Relaxed structures: AgInI4

Sheets with different numbers of (100) layers were taken from layered AgInI4, stacked as in the bulk. Indices refer to the conventional cell of the ordered crystal (P2/m). On the hexagonal axes of the simpler crystal in which Ag and In aren't told apart, (100) is of the type {0001}. Each sheet stands free in vacuum, and its atoms and in-plane lattice relaxed.

AgInI4 (P2/m), relaxed in PBE+D3 (SIESTA):
{"group": "P2/m", "cell": {"a": 6.854, "b": 4.292, "c": 7.381, "beta": 90.36}, "sites": [["Ag", "1a", 0, 0, 0], ["I", "2m", 0.2557, 0, 0.3365], ["I", "2n", 0.2519, 0.5, 0.8207], ["In", "1f", 0, 0.5, 0.5]]}

A sheet of AgInI4 (P2/m), 1 layer, relaxed in PBE+D3(BJ) (VASP):
6
Lattice="7.3353 0 0 0 4.2436 0 0 0 16.4637" pbc="T T F"
I 2.479 0 6.459
I 5.999 2.122 6.567
Ag 0 0 8.232
In 3.668 2.122 8.232
I 1.337 2.122 9.897
I 4.856 0 10.004

A sheet of AgInI4 (P2/m), 1 layer, relaxed in PBE+D3 (SIESTA):
6
Lattice="7.3882 0 0 0 4.2947 0 0 0 16.4637" pbc="T T F"
I 2.494 0 6.441
I 6.037 2.147 6.529
Ag 0 0 8.232
In 3.694 2.147 8.232
I 1.351 2.147 9.935
I 4.894 0 10.023

A sheet of AgInI4 (P2/m), 2 layers, relaxed in PBE+D3(BJ) (VASP):
12
Lattice="7.3225 0 0 0 4.2393 0 0 0 23.1749" pbc="T T F"
I 2.463 0 6.456
I 6.001 2.12 6.534
Ag 7.322 0 8.226
In 3.674 2.12 8.214
I 1.333 2.12 9.902
I 4.865 0 9.96
I 2.487 0 13.215
I 6.019 2.12 13.273
Ag 0.03 0 14.949
In 3.678 2.12 14.961
I 1.351 2.12 16.641
I 4.889 0 16.719

A sheet of AgInI4 (P2/m), 2 layers, relaxed in PBE+D3 (SIESTA):
12
Lattice="7.3811 0 0 0 4.2928 0 0 0 23.1749" pbc="T T F"
I 2.479 0 6.371
I 6.037 2.146 6.432
Ag 7.377 0 8.154
In 3.7 2.146 8.15
I 4.9 0 9.914
I 1.341 2.146 9.866
I 2.511 0 13.261
I 6.07 2.146 13.309
Ag 0.034 0 15.021
In 3.711 2.146 15.025
I 1.374 2.146 16.743
I 4.932 0 16.804

A sheet of AgInI4 (P2/m), 3 layers, relaxed in PBE+D3(BJ) (VASP):
18
Lattice="7.3202 0 0 0 4.2384 0 0 0 29.8861" pbc="T T F"
I 2.457 0 6.454
I 5.996 2.119 6.534
Ag 7.314 0 8.227
In 3.668 2.119 8.212
I 1.327 2.119 9.902
I 4.857 0 9.959
I 2.475 0 13.212
I 6.029 2.119 13.245
Ag 0.029 0 14.943
In 3.689 2.119 14.943
I 1.349 2.119 16.642
I 4.904 0 16.674
I 2.522 0 19.927
I 6.052 2.119 19.984
Ag 0.064 0 21.66
In 3.711 2.119 21.674
I 4.922 0 23.432
I 1.383 2.119 23.352

A sheet of AgInI4 (P2/m), 3 layers, relaxed in PBE+D3 (SIESTA):
18
Lattice="7.3809 0 0 0 4.2927 0 0 0 29.8861" pbc="T T F"
I 2.473 0 6.298
I 6.033 2.146 6.361
Ag 7.372 0 8.083
In 3.694 2.146 8.077
I 4.893 0 9.841
I 1.336 2.146 9.794
I 2.501 0 13.191
I 6.076 2.146 13.216
Ag 0.03 0 14.943
In 3.72 2.146 14.943
I 4.939 0 16.696
I 1.364 2.146 16.67
I 2.547 0 20.045
I 6.104 2.146 20.092
Ag 0.069 0 21.803
In 3.746 2.146 21.809
I 1.407 2.146 23.526
I 4.967 0 23.588
